Relaxed structures: GdMnSi

In GdMnSi, a fraction x of the Mn atoms was replaced by Fe. Every composition used one cell of 12 atoms with 4 of these sites, and the atoms and the lattice relaxed.

GdFeSi (P4/nmm), spin-polarized, relaxed in PBEsol (VASP):
{"group": "P4/nmm", "origin": 2, "cell": {"a": 3.996, "c": 6.538}, "sites": [["Fe", "2a", 0.25, 0.75, 0], ["Gd", "2c", 0.25, 0.25, 0.3158], ["Si", "2c", 0.25, 0.25, 0.8244]]}
